Relaxed structures from a DFT study of Ga on Bi's site in SrBi2Ta2O9 (Cmc21)

They can include metastable forms and reference structures, such as a clean host or a free molecule. Learned potentials proposed many of the starting structures, and made any amorphous part.

A periodic cell (Bi35GaO162Sr18Ta36), relaxed in r2SCAN:
252
Lattice="12.5713 8.3291 0 12.5713 -8.3291 0 0 0 -16.6749" pbc="T T T"
Ga 6.524 1.427 -16.513
Bi 7.626 -1.429 -16.259
Bi 17.622 -1.244 -16.318
Bi 20.121 1.544 -16.285
Bi 17.598 4.293 -16.306
Bi 7.669 4.439 -16.303
O 10.449 -2.689 -15.54
O 14.67 -2.693 -15.522
O 2.131 0.055 -15.488
O 23.036 0.088 -15.527
O 14.666 2.848 -15.521
O 10.489 2.881 -15.516
O 10.859 -5.493 -15.396
O 14.36 -5.5 -15.389
O 10.811 0.061 -15.395
O 14.248 0.052 -15.405
O 10.894 5.617 -15.401
O 14.267 5.6 -15.407
O 6.397 0.058 -15.223
O 6.504 2.8 -15.18
O 6.319 -2.732 -15.112
O 18.879 -2.685 -15.138
O 18.866 0.085 -15.114
O 18.84 2.847 -15.101
O 12.557 -7.162 -14.099
O 12.558 -1.632 -14.1
O 8.612 -1.12 -14.085
O 16.515 -0.996 -14.123
O 21.2 1.767 -14.115
O 12.577 3.918 -14.072
O 8.655 4.6 -14.118
O 16.523 4.55 -14.13
Ta 10.495 -6.931 -14.007
Sr 12.589 -4.174 -13.999
Ta 10.49 -1.397 -14.004
Ta 14.675 -1.378 -14.02
Ta 2.178 1.407 -14.009
Sr 12.558 1.393 -14.001
Ta 10.499 4.189 -14.001
Ta 14.667 4.177 -14.016
Sr 12.594 6.976 -13.992
O 3.98 1.754 -13.821
Bi 17.665 -4.531 -13.671
Bi 7.562 -4.379 -13.498
Bi 5.019 -1.584 -13.506
Bi 20.102 -1.578 -13.51
Bi 7.626 1.135 -13.485
Bi 17.593 1.193 -13.537
O 10.483 -2.876 -12.743
O 14.667 -2.848 -12.741
O 2.065 -0.082 -12.73
O 23.044 -0.088 -12.739
O 10.439 2.697 -12.741
O 14.691 2.696 -12.743
O 10.871 -5.612 -12.612
O 14.223 -5.602 -12.623
O 10.861 -0.062 -12.624
O 14.256 -0.055 -12.629
O 10.9 5.5 -12.609
O 14.269 5.493 -12.624
O 6.285 -2.902 -12.332
O 18.836 -2.902 -12.346
O 6.288 -0.134 -12.348
O 18.855 -0.104 -12.325
O 6.368 2.64 -12.349
O 18.842 2.658 -12.32
O 16.524 -4.592 -11.373
O 3.95 -1.773 -11.39
O 8.626 -4.561 -11.332
Ta 14.691 -4.195 -11.255
O 12.566 -3.925 -11.28
O 21.198 -1.776 -11.33
O 8.632 0.973 -11.318
O 16.514 0.992 -11.336
O 12.561 1.63 -11.315
O 12.576 7.174 -11.277
Sr 12.582 -6.955 -11.219
Ta 10.483 -4.185 -11.226
Sr 12.58 -1.412 -11.209
Ta 10.485 1.374 -11.223
Ta 14.672 1.368 -11.239
Sr 12.582 4.154 -11.197
Ta 10.474 6.926 -11.227
Ta 14.665 6.929 -11.238
Bi 17.598 -1.244 -10.77
Bi 5.029 1.56 -10.799
Bi 7.526 4.334 -10.799
Bi 7.544 -1.251 -10.736
Bi 20.107 1.535 -10.74
Bi 17.597 4.308 -10.75
O 10.446 -2.695 -9.967
O 14.705 -2.711 -9.963
O 2.133 0.061 -9.952
O 23.022 0.076 -9.961
O 14.681 2.843 -9.962
O 10.455 2.85 -9.96
O 10.876 -5.505 -9.834
O 14.281 -5.509 -9.847
O 14.262 0.047 -9.847
O 10.885 0.052 -9.836
O 10.873 5.601 -9.836
O 14.285 5.598 -9.845
O 6.285 -2.703 -9.553
O 18.838 -2.699 -9.566
O 6.27 0.077 -9.573
O 18.863 0.07 -9.556
O 6.292 2.864 -9.586
O 18.839 2.851 -9.553
O 8.621 -1.013 -8.556
O 16.521 -1.007 -8.554
O 3.955 1.769 -8.56
O 16.521 4.533 -8.554
O 12.575 -7.192 -8.529
Ta 10.476 -6.933 -8.454
Ta 14.68 -6.928 -8.458
O 12.571 -1.642 -8.525
Ta 10.473 -1.382 -8.455
Ta 14.673 -1.383 -8.46
O 21.194 1.77 -8.548
O 12.574 3.917 -8.525
Ta 10.46 4.178 -8.45
Ta 14.669 4.17 -8.452
O 8.62 4.551 -8.54
Sr 12.586 -4.163 -8.441
Sr 12.577 1.395 -8.421
Sr 12.578 6.945 -8.433
Bi 7.533 -4.367 -7.967
Bi 17.601 -4.345 -8.01
Bi 5.009 -1.582 -7.98
Bi 20.108 -1.576 -7.99
Bi 7.522 1.196 -8.004
Bi 17.59 1.188 -7.969
O 10.456 -2.864 -7.189
O 14.694 -2.858 -7.182
O 2.124 -0.079 -7.179
O 23.031 -0.086 -7.187
O 10.448 2.691 -7.184
O 14.687 2.692 -7.18
O 10.879 -5.616 -7.061
O 14.276 -5.61 -7.064
O 10.869 -0.061 -7.059
O 14.271 -0.06 -7.064
O 10.879 5.492 -7.059
O 14.273 5.495 -7.065
O 6.277 -2.884 -6.774
O 18.831 -2.873 -6.795
O 6.258 -0.106 -6.804
O 18.869 -0.107 -6.773
O 6.288 2.679 -6.815
O 18.836 2.667 -6.771
O 8.624 -4.553 -5.773
O 16.522 -4.56 -5.777
O 12.577 -3.927 -5.759
O 3.947 -1.781 -5.778
O 21.198 -1.78 -5.784
O 16.515 0.991 -5.776
O 12.574 7.183 -5.755
Sr 12.583 -6.952 -5.652
Ta 10.477 -4.186 -5.681
Ta 14.672 -4.179 -5.675
Sr 12.57 -1.399 -5.655
O 8.614 0.99 -5.747
Ta 10.461 1.372 -5.678
Ta 14.669 1.375 -5.668
O 12.57 1.633 -5.747
Sr 12.574 4.15 -5.654
Ta 10.474 6.926 -5.678
Ta 14.67 6.928 -5.675
Bi 7.526 -1.287 -5.26
Bi 17.602 -1.231 -5.199
Bi 5.006 1.578 -5.247
Bi 20.099 1.555 -5.198
Bi 7.547 4.349 -5.221
Bi 17.581 4.344 -5.164
O 10.471 -2.704 -4.416
O 14.662 -2.694 -4.402
O 2.108 0.069 -4.398
O 23.032 0.08 -4.409
O 10.448 2.849 -4.401
O 14.706 2.857 -4.398
O 10.883 -5.499 -4.285
O 14.271 -5.5 -4.283
O 10.875 0.061 -4.278
O 14.253 0.055 -4.281
O 10.884 5.609 -4.285
O 14.264 5.6 -4.288
O 6.268 0.065 -4.057
O 6.293 -2.689 -3.991
O 18.856 -2.684 -4.026
O 18.864 0.081 -3.997
O 6.358 2.786 -4.044
O 18.837 2.857 -3.989
O 8.607 -1.036 -3.111
O 12.578 -7.175 -2.964
O 16.51 -1.008 -2.985
O 3.96 1.758 -3.045
O 21.201 1.786 -2.993
O 12.566 3.914 -2.975
O 8.627 4.561 -3.028
O 16.515 4.595 -2.965
Ta 10.483 -6.927 -2.899
Sr 12.58 -4.149 -2.867
O 12.534 -1.6 -2.948
Ta 10.457 -1.385 -2.911
Ta 14.664 -1.37 -2.895
Ta 2.12 1.401 -2.893
Sr 12.546 1.396 -2.864
Ta 10.472 4.183 -2.898
Ta 14.666 4.189 -2.886
Sr 12.58 6.96 -2.875
Bi 7.599 1.204 -2.732
Bi 7.559 -4.374 -2.414
Bi 20.109 -1.566 -2.449
Bi 17.598 1.198 -2.409
Bi 17.619 -4.404 -2.303
Bi 5.066 -1.544 -2.341
O 10.437 -2.859 -1.636
O 14.621 -2.838 -1.632
O 2.125 -0.081 -1.621
O 23.042 -0.081 -1.635
O 10.435 2.705 -1.62
O 14.661 2.705 -1.617
O 10.876 -5.61 -1.503
O 14.302 -5.599 -1.505
O 10.728 -0.046 -1.486
O 14.248 -0.044 -1.508
O 10.877 5.499 -1.504
O 14.246 5.503 -1.505
O 6.448 2.63 -1.296
O 6.339 -2.856 -1.176
O 18.875 -2.867 -1.224
O 18.87 -0.101 -1.223
O 6.451 -0.028 -1.239
O 18.84 2.685 -1.21
O 16.557 -4.375 -0.293
O 8.62 -4.54 -0.214
O 12.565 -3.939 -0.177
O 3.95 -1.824 -0.247
O 21.209 -1.74 -0.207
O 16.503 1.009 -0.22
O 12.519 1.614 -0.188
O 12.583 7.203 -0.188
Sr 12.603 -6.93 -0.079
Ta 10.482 -4.184 -0.12
Ta 14.717 -4.172 -0.122
Ta 2.116 -1.39 -0.109
Sr 12.544 -1.396 -0.106
Ta 10.425 1.397 -0.1
Ta 14.661 1.368 -0.12
Sr 12.571 4.148 -0.096
Ta 10.498 6.944 -0.117
O 8.519 1.212 -0.032

A periodic cell (Bi35GaO162Sr18Ta36, charge -1, atomic moments summing to 0.7 μB), relaxed in r2SCAN:
252
Lattice="12.5713 8.3291 0 12.5713 -8.3291 0 0 0 -16.6749" pbc="T T T"
Bi 7.578 -1.226 -16.322
Bi 17.62 -1.241 -16.314
Ga 5.498 1.521 -16.334
Bi 20.133 1.563 -16.288
Bi 7.572 4.318 -16.284
Bi 17.607 4.346 -16.311
O 10.46 -2.69 -15.525
O 14.659 -2.689 -15.511
O 2.125 0.06 -15.477
O 23.025 0.08 -15.521
O 10.459 2.858 -15.518
O 14.702 2.854 -15.518
O 10.864 -5.493 -15.394
O 14.355 -5.497 -15.379
O 10.892 0.057 -15.394
O 14.27 0.057 -15.396
O 10.893 5.609 -15.396
O 14.266 5.604 -15.399
O 6.327 0.138 -15.181
O 6.306 -2.668 -15.123
O 18.864 -2.694 -15.124
O 18.875 0.086 -15.115
O 6.354 2.828 -15.096
O 18.854 2.871 -15.108
O 12.552 -7.161 -14.093
O 12.573 -1.631 -14.07
O 8.634 -1.004 -14.117
O 16.524 -1.004 -14.116
O 21.202 1.781 -14.118
O 12.579 3.911 -14.085
O 8.642 4.556 -14.101
O 16.525 4.568 -14.116
Ta 10.493 -6.928 -14.006
Sr 12.584 -4.164 -13.995
Ta 10.481 -1.375 -14.009
Ta 14.678 -1.375 -14.007
Ta 2.171 1.412 -13.998
Sr 12.58 1.395 -13.982
Ta 10.493 4.181 -14.008
Ta 14.68 4.183 -14.013
Sr 12.589 6.975 -13.99
O 3.971 1.772 -13.806
Bi 17.601 -4.437 -13.589
Bi 7.558 1.221 -13.571
Bi 7.554 -4.346 -13.525
Bi 20.113 -1.583 -13.525
Bi 5.043 -1.545 -13.549
Bi 17.608 1.204 -13.535
O 10.455 -2.857 -12.742
O 14.691 -2.853 -12.736
O 2.059 -0.078 -12.725
O 23.035 -0.081 -12.736
O 10.464 2.699 -12.736
O 14.7 2.701 -12.741
O 10.87 -5.603 -12.611
O 14.217 -5.596 -12.615
O 10.875 -0.052 -12.614
O 14.274 -0.052 -12.618
O 10.891 5.499 -12.616
O 14.266 5.496 -12.619
O 6.293 -0.087 -12.363
O 6.298 -2.864 -12.346
O 18.837 -2.878 -12.332
O 18.875 -0.096 -12.335
O 6.336 2.689 -12.322
O 18.847 2.683 -12.333
O 3.951 -1.759 -11.363
O 16.512 -4.581 -11.334
O 8.624 -4.547 -11.33
O 12.563 -3.907 -11.29
O 21.2 -1.779 -11.336
O 8.635 0.998 -11.294
O 16.527 1 -11.342
O 12.585 1.635 -11.303
O 12.569 7.177 -11.282
Sr 12.576 -6.956 -11.217
Ta 10.477 -4.174 -11.229
Ta 14.674 -4.189 -11.241
Sr 12.582 -1.396 -11.207
Ta 10.475 1.376 -11.226
Ta 14.681 1.378 -11.232
Sr 12.579 4.156 -11.2
Ta 10.475 6.927 -11.229
Ta 14.673 6.932 -11.236
Bi 7.554 -1.197 -10.761
Bi 17.614 -1.225 -10.763
Bi 5.031 1.57 -10.786
Bi 20.117 1.563 -10.751
Bi 7.527 4.333 -10.781
Bi 17.612 4.348 -10.76
O 10.451 -2.69 -9.962
O 14.695 -2.703 -9.96
O 2.124 0.071 -9.952
O 23.022 0.079 -9.96
O 10.469 2.859 -9.958
O 14.7 2.855 -9.96
O 10.876 -5.496 -9.836
O 14.263 -5.502 -9.839
O 10.896 0.057 -9.835
O 14.281 0.054 -9.84
O 10.874 5.606 -9.834
O 14.28 5.605 -9.842
O 6.308 -2.68 -9.562
O 18.846 -2.691 -9.557
O 6.276 0.093 -9.567
O 18.878 0.087 -9.56
O 6.296 2.869 -9.566
O 18.846 2.87 -9.56
O 8.634 -0.992 -8.56
O 16.53 -1.009 -8.55
O 3.95 1.779 -8.557
O 21.2 1.775 -8.552
O 16.53 4.554 -8.557
O 12.573 -7.189 -8.527
Ta 10.479 -6.928 -8.453
Ta 14.679 -6.925 -8.454
O 12.58 -1.635 -8.524
Ta 10.479 -1.373 -8.454
Ta 14.683 -1.38 -8.456
O 12.584 3.923 -8.523
Ta 14.682 4.181 -8.453
O 8.628 4.548 -8.53
Sr 12.58 -4.154 -8.431
Sr 12.585 1.401 -8.427
Ta 10.471 4.18 -8.45
Sr 12.581 6.95 -8.431
Bi 7.545 -4.347 -7.974
Bi 17.609 -4.345 -7.981
Bi 5.043 -1.564 -7.976
Bi 20.122 -1.581 -7.972
Bi 7.544 1.213 -7.985
Bi 17.608 1.198 -7.97
O 10.463 -2.855 -7.183
O 14.696 -2.856 -7.179
O 2.122 -0.073 -7.175
O 23.035 -0.078 -7.181
O 10.468 2.697 -7.183
O 14.698 2.7 -7.182
O 10.885 -5.609 -7.059
O 14.27 -5.607 -7.059
O 10.885 -0.055 -7.059
O 14.28 -0.055 -7.063
O 10.89 5.498 -7.057
O 14.282 5.501 -7.06
O 6.307 -2.872 -6.777
O 18.845 -2.873 -6.775
O 6.288 -0.1 -6.786
O 18.88 -0.102 -6.774
O 6.31 2.688 -6.784
O 18.851 2.676 -6.78
O 8.633 -4.554 -5.777
O 16.526 -4.558 -5.776
O 3.958 -1.77 -5.774
O 21.208 -1.77 -5.78
O 8.631 1.003 -5.779
O 16.529 1.006 -5.779
Ta 10.48 -4.178 -5.673
Ta 14.681 -4.18 -5.671
O 12.579 -3.918 -5.745
Ta 2.11 -1.397 -5.672
Sr 12.582 -1.396 -5.654
Ta 10.477 1.377 -5.675
Ta 14.684 1.378 -5.673
O 12.581 1.633 -5.747
Sr 12.584 4.155 -5.651
Ta 10.482 6.928 -5.673
O 12.583 7.186 -5.75
Sr 12.582 -6.951 -5.646
Bi 7.548 -1.22 -5.195
Bi 17.618 -1.228 -5.186
Bi 5.043 1.571 -5.183
Bi 20.115 1.561 -5.195
Bi 7.545 4.326 -5.185
Bi 17.604 4.348 -5.179
O 10.456 -2.696 -4.408
O 14.697 -2.698 -4.402
O 2.115 0.075 -4.393
O 23.05 0.081 -4.402
O 10.464 2.858 -4.405
O 14.694 2.855 -4.401
O 10.887 -5.495 -4.278
O 14.274 -5.497 -4.276
O 10.881 0.062 -4.281
O 14.28 0.057 -4.282
O 10.888 5.611 -4.278
O 14.274 5.607 -4.283
O 6.305 -2.678 -3.994
O 18.865 -2.674 -4.007
O 6.285 0.086 -3.997
O 18.877 0.094 -3.997
O 6.34 2.84 -3.988
O 18.851 2.87 -3.999
O 12.589 -7.174 -2.954
O 12.57 -1.625 -2.993
O 8.637 -1.001 -3.005
O 16.525 -1.017 -2.981
O 3.961 1.758 -3.038
O 21.207 1.773 -2.999
O 12.579 3.917 -2.971
O 8.637 4.548 -2.997
O 16.527 4.549 -3
Ta 10.483 -6.926 -2.891
Sr 12.587 -4.155 -2.858
Ta 10.487 -1.375 -2.898
Ta 14.674 -1.374 -2.894
Ta 2.117 1.4 -2.885
Sr 12.582 1.401 -2.875
Ta 10.487 4.179 -2.893
Ta 14.68 4.186 -2.888
Sr 12.586 6.959 -2.865
Bi 7.55 -4.352 -2.408
Bi 20.132 -1.585 -2.415
Bi 5.046 -1.542 -2.388
Bi 7.568 1.201 -2.436
Bi 17.613 1.197 -2.404
Bi 17.607 -4.395 -2.315
O 10.476 -2.855 -1.626
O 14.621 -2.837 -1.621
O 2.124 -0.08 -1.616
O 23.041 -0.082 -1.627
O 10.469 2.697 -1.624
O 14.694 2.703 -1.62
O 10.883 -5.611 -1.498
O 14.315 -5.596 -1.494
O 10.89 -0.057 -1.501
O 14.265 -0.048 -1.506
O 10.892 5.498 -1.501
O 14.269 5.502 -1.503
O 6.308 -2.88 -1.217
O 18.883 -2.898 -1.216
O 6.323 -0.111 -1.224
O 18.878 -0.119 -1.22
O 6.323 2.615 -1.158
O 18.856 2.669 -1.218
O 16.556 -4.342 -0.252
O 8.631 -4.553 -0.223
O 12.569 -3.946 -0.164
O 3.949 -1.821 -0.224
O 21.213 -1.777 -0.216
O 8.645 0.998 -0.212
O 16.524 0.993 -0.222
O 12.581 1.641 -0.185
O 12.586 7.198 -0.182
Sr 12.6 -6.933 -0.072
Ta 10.484 -4.176 -0.112
Ta 14.714 -4.17 -0.109
Ta 2.118 -1.385 -0.102
Sr 12.586 -1.413 -0.09
Ta 10.489 1.375 -0.114
Ta 14.68 1.375 -0.115
Sr 12.586 4.159 -0.092
Ta 10.484 6.932 -0.113

A periodic cell (Bi15GaO72Sr8Ta16), relaxed in r2SCAN:
112
Lattice="0 0 -11.1166 0 11.1055 -5.5583 12.5713 -2.7764 0" pbc="T T T"
O 10.51 8.399 -15.526
O 1.667 8.341 -15.433
O 6.251 8.483 -15.109
O 8.631 4.55 -14.113
O 0.001 6.672 -14.055
O 3.931 7.353 -14.112
Ta 10.483 4.174 -14.017
Ta 2.09 6.942 -14.016
Sr 0.008 9.744 -14.022
Bi 7.497 6.748 -13.523
Bi 4.979 9.542 -13.518
Bi 4.953 3.856 -13.323
O 10.433 2.677 -12.77
O 2.164 5.446 -12.751
O 10.447 8.235 -12.769
O 1.696 2.719 -12.642
O 10.879 5.493 -12.633
O 1.69 8.275 -12.642
O 6.288 5.395 -12.304
O 6.262 8.213 -12.344
O 6.078 2.441 -12.095
O 8.632 0.973 -11.354
O 0.027 9.989 -11.355
O 12.555 1.638 -11.341
O 8.636 6.545 -11.288
Ta 10.488 6.935 -11.252
O 3.952 9.296 -11.342
Ta 2.106 9.715 -11.262
Sr 12.553 -1.422 -11.233
Ta 10.476 1.373 -11.25
O 3.928 3.69 -11.214
Ta 2.088 4.125 -11.231
Sr 0.009 6.926 -11.229
Bi 7.473 -1.151 -10.763
Bi 7.638 4.428 -10.669
Bi 5.029 7.125 -10.74
Ga 5.353 1.843 -10.391
O 1.964 0.006 -9.978
O 10.428 2.852 -9.987
O 2.084 5.609 -9.976
O 10.48 8.404 -9.98
O 10.886 0.037 -9.857
O 1.608 2.813 -9.873
O 10.923 5.601 -9.875
O 1.706 8.374 -9.868
O 6.245 0.281 -9.675
O 6.289 8.446 -9.555
O 6.297 5.694 -9.52
O 6.42 3.009 -9.379
O 3.958 1.687 -9.064
O 8.668 4.629 -8.591
O 3.949 7.265 -8.567
Ta 10.445 -1.369 -8.469
O 8.616 -0.996 -8.543
O 0.052 1.164 -8.462
Ta 2.136 1.386 -8.545
O 12.562 3.894 -8.548
Ta 10.506 4.174 -8.467
Ta 2.098 6.941 -8.475
Sr 0.001 9.724 -8.453
Sr 0.012 4.146 -8.426
Bi 4.99 9.526 -7.976
Bi 7.529 1.249 -7.935
Bi 5.093 4.111 -7.929
Bi 7.577 6.825 -7.939
O 2.243 -0.081 -7.232
O 10.438 2.684 -7.21
O 2.114 5.465 -7.196
O 10.419 8.24 -7.208
O 10.858 -0.062 -7.077
O 1.89 2.703 -7.114
O 10.878 5.481 -7.074
O 1.677 8.251 -7.093
O 6.253 -0.099 -6.813
O 6.32 5.465 -6.776
O 6.259 8.198 -6.774
O 6.271 2.684 -6.72
O 8.622 1.008 -5.759
O 0.015 4.359 -5.803
O 8.631 6.54 -5.771
O 12.545 7.156 -5.818
O 3.918 9.299 -5.782
Sr 0.028 1.406 -5.703
Ta 10.473 1.368 -5.686
O 3.995 3.865 -5.69
Ta 2.141 4.149 -5.682
Sr 0.002 6.901 -5.665
Ta 10.483 6.919 -5.687
Ta 2.08 9.675 -5.7
Bi 7.519 -1.191 -5.206
Bi 5.005 7.131 -5.173
Bi 5.004 1.613 -5.129
Bi 7.526 4.34 -5.104
O 2.121 0.075 -4.429
O 10.494 2.852 -4.426
O 2.085 5.619 -4.407
O 10.892 0.044 -4.307
O 1.702 2.81 -4.318
O 10.889 5.591 -4.299
O 6.252 0.111 -4.019
O 6.27 5.699 -3.992
O 6.278 2.878 -3.878
O 8.627 -0.966 -3.035
O 0.002 1.137 -2.973
O 3.928 1.762 -2.998
Ta 10.466 -1.372 -2.913
Ta 2.079 1.382 -2.903
Sr 0.006 4.159 -2.89
Bi 7.469 1.184 -2.35
O 2.104 -0.108 -1.655
O 10.88 -0.068 -1.523
O 6.284 -0.23 -1.293

A periodic cell (Bi15GaO72Sr8Ta16), relaxed in HSE06:
112
Lattice="0 0 -11.1166 0 11.1055 -5.5583 12.5713 -2.7764 0" pbc="T T T"
O 10.456 8.412 -15.522
O 1.675 8.373 -15.422
O 6.267 8.378 -15.089
O 12.548 3.928 -14.122
O 8.648 4.572 -14.119
O 3.901 7.31 -14.109
Ta 10.484 4.197 -14.002
Ta 2.056 6.958 -14.015
Sr 0.013 9.762 -13.996
Bi 7.518 6.707 -13.482
Bi 4.972 9.491 -13.434
Bi 5.036 3.9 -13.341
O 10.481 2.726 -12.728
O 1.983 5.529 -12.698
O 10.521 8.253 -12.732
O 1.711 2.768 -12.626
O 10.881 5.508 -12.616
O 1.664 8.303 -12.645
O 6.364 2.547 -12.41
O 6.324 5.388 -12.314
O 6.213 8.146 -12.32
O 3.933 3.978 -11.381
O 3.895 9.368 -11.396
O 12.509 1.59 -11.256
O 8.654 6.62 -11.316
O 12.567 7.18 -11.294
Sr 12.56 -1.341 -11.198
O 8.529 1.258 -11.185
Ta 10.434 1.421 -11.206
Ta 2.112 4.176 -11.218
Sr 0.005 6.915 -11.206
Ta 10.51 6.942 -11.217
Ta 2.052 9.718 -11.228
Ga 6.56 1.445 -10.916
Bi 7.682 4.459 -10.653
Bi 5.021 7.088 -10.653
Bi 7.603 -1.433 -10.596
O 10.513 8.412 -9.954
O 2.106 0.048 -9.893
O 10.477 2.891 -9.944
O 2.061 5.619 -9.913
O 1.68 8.367 -9.859
O 10.776 0.072 -9.841
O 1.755 2.822 -9.843
O 10.892 5.614 -9.844
O 6.421 0.079 -9.66
O 6.497 2.844 -9.631
O 6.333 5.685 -9.564
O 6.223 8.457 -9.541
O 12.533 -1.588 -8.569
O 8.628 -1.135 -8.521
O 12.554 3.931 -8.501
O 8.675 4.634 -8.539
O 3.91 7.373 -8.51
Ta 10.516 -1.381 -8.432
Ta 2.142 1.425 -8.442
Sr 12.566 1.401 -8.449
Ta 10.518 4.193 -8.421
Ta 2.081 6.981 -8.423
Sr 0.007 9.766 -8.423
O 3.93 1.786 -8.276
Bi 5.094 3.756 -8.078
Bi 7.544 6.718 -7.861
Bi 7.632 1.086 -7.84
Bi 5.048 9.556 -7.806
O 10.435 2.714 -7.172
O 10.447 8.261 -7.188
O 2.018 -0.031 -7.142
O 10.857 -0.042 -7.067
O 1.613 2.758 -7.08
O 2.078 5.518 -7.142
O 10.908 5.52 -7.051
O 1.652 8.314 -7.074
O 6.301 -0.195 -6.794
O 6.329 2.592 -6.801
O 6.293 5.4 -6.768
O 6.269 8.209 -6.702
O 8.654 0.965 -5.761
O 3.907 3.731 -5.83
O 8.653 6.577 -5.767
O 3.903 9.309 -5.799
Sr 0.003 1.386 -5.653
O 12.54 1.65 -5.739
Ta 2.094 4.141 -5.687
Ta 10.5 6.946 -5.66
O 12.568 7.234 -5.732
Ta 2.083 9.743 -5.655
Ta 10.503 1.391 -5.648
Sr 0.011 6.935 -5.644
Bi 7.513 -1.331 -5.158
Bi 5.004 1.585 -5.201
Bi 7.518 4.341 -5.158
Bi 5.008 7.048 -5.138
O 2.041 0.049 -4.353
O 10.428 2.852 -4.388
O 2.102 5.591 -4.37
O 10.892 0.065 -4.273
O 1.666 2.815 -4.301
O 10.885 5.618 -4.288
O 6.306 0.1 -4.06
O 6.308 2.825 -4.041
O 6.286 5.65 -3.998
O 8.632 -1.033 -3.1
O 3.913 1.756 -3.047
O 12.54 -1.575 -2.899
Ta 10.48 -1.371 -2.886
Ta 2.091 1.421 -2.882
Sr 12.563 1.408 -2.848
Bi 7.589 1.157 -2.673
O 2.09 -0.037 -1.591
O 10.727 -0.026 -1.483
O 6.485 -0.068 -1.231

A periodic cell (Bi15GaO72Sr8Ta16, charge -1, net moment 1 μB), relaxed in HSE06:
112
Lattice="0 0 -11.1166 0 11.1055 -5.5583 12.5713 -2.7764 0" pbc="T T T"
O 10.466 8.4 -15.529
O 1.665 8.37 -15.431
O 6.247 8.487 -15.136
O 12.552 3.925 -14.122
O 8.648 4.56 -14.12
O 3.902 7.328 -14.126
Ta 10.485 4.186 -14.019
Ta 2.066 6.958 -14.023
Sr 0.003 9.755 -14.005
Bi 7.538 6.726 -13.474
Bi 5.024 9.522 -13.487
Bi 5.02 3.921 -13.38
O 10.481 2.709 -12.751
O 2.024 5.51 -12.736
O 10.47 8.254 -12.748
O 1.708 2.744 -12.636
O 10.89 5.505 -12.639
O 1.66 8.29 -12.649
O 6.236 8.169 -12.358
O 6.265 2.566 -12.286
O 6.327 5.384 -12.343
O 8.657 0.995 -11.37
O 3.931 3.978 -11.378
O 3.902 9.34 -11.375
O 12.555 1.619 -11.3
O 8.651 6.565 -11.35
O 12.557 7.184 -11.306
Sr 0.015 1.394 -11.201
Ta 10.492 1.384 -11.237
Ta 2.103 4.168 -11.229
Sr 0.001 6.923 -11.222
Ta 10.488 6.931 -11.235
Ta 2.068 9.71 -11.241
Bi 7.566 -1.208 -10.696
Ga 5.492 1.567 -10.708
Bi 7.558 4.349 -10.663
Bi 5.029 7.125 -10.688
O 10.454 2.85 -9.966
O 10.48 8.4 -9.965
O 2.086 0.042 -9.918
O 10.874 0.053 -9.862
O 1.744 2.817 -9.853
O 2.053 5.618 -9.942
O 10.883 5.596 -9.861
O 1.667 8.366 -9.869
O 6.362 0.19 -9.634
O 6.31 5.692 -9.577
O 6.244 8.475 -9.57
O 6.334 2.892 -9.538
O 8.652 -1.008 -8.588
O 8.654 4.567 -8.56
O 3.904 7.324 -8.573
O 12.542 -1.612 -8.546
Ta 10.502 -1.374 -8.453
O 12.552 3.914 -8.531
Ta 2.142 1.415 -8.449
Sr 0.002 4.168 -8.444
Ta 10.492 4.178 -8.45
Ta 2.074 6.964 -8.448
Sr 12.569 6.96 -8.441
O 3.925 1.779 -8.297
Bi 5.026 3.866 -7.983
Bi 7.55 1.189 -7.941
Bi 7.523 6.723 -7.898
Bi 5.03 9.543 -7.894
O 2.036 -0.061 -7.164
O 10.452 2.701 -7.189
O 2.084 5.495 -7.172
O 10.47 8.256 -7.199
O 10.872 -0.046 -7.074
O 1.627 2.744 -7.082
O 10.891 5.504 -7.078
O 1.659 8.292 -7.087
O 6.324 -0.161 -6.824
O 6.292 2.632 -6.777
O 6.298 5.393 -6.785
O 6.242 8.175 -6.785
O 8.65 0.983 -5.764
O 12.554 1.649 -5.751
O 3.899 3.748 -5.794
O 8.653 6.566 -5.8
O 12.566 7.203 -5.761
O 3.898 9.296 -5.808
Sr 0 1.375 -5.674
Ta 10.48 1.381 -5.672
Ta 2.075 4.144 -5.685
Sr 12.568 4.156 -5.661
Ta 10.487 6.94 -5.68
Ta 2.083 9.725 -5.669
Bi 7.534 -1.197 -5.145
Bi 5.025 1.593 -5.148
Bi 7.513 4.342 -5.148
Bi 5.03 7.121 -5.143
O 2.081 0.049 -4.383
O 10.451 2.849 -4.405
O 2.09 5.605 -4.393
O 10.9 0.048 -4.301
O 1.663 2.814 -4.305
O 10.882 5.608 -4.307
O 6.306 0.13 -4.019
O 6.275 2.893 -4.007
O 6.317 5.707 -4.017
O 8.659 -0.997 -3.028
O 0.002 1.146 -2.968
O 3.912 1.763 -3.05
Ta 10.496 -1.37 -2.9
Ta 2.082 1.404 -2.894
Sr 0.004 4.184 -2.879
Bi 7.546 1.176 -2.38
O 2.088 -0.06 -1.612
O 10.891 -0.053 -1.522
O 6.347 -0.168 -1.244
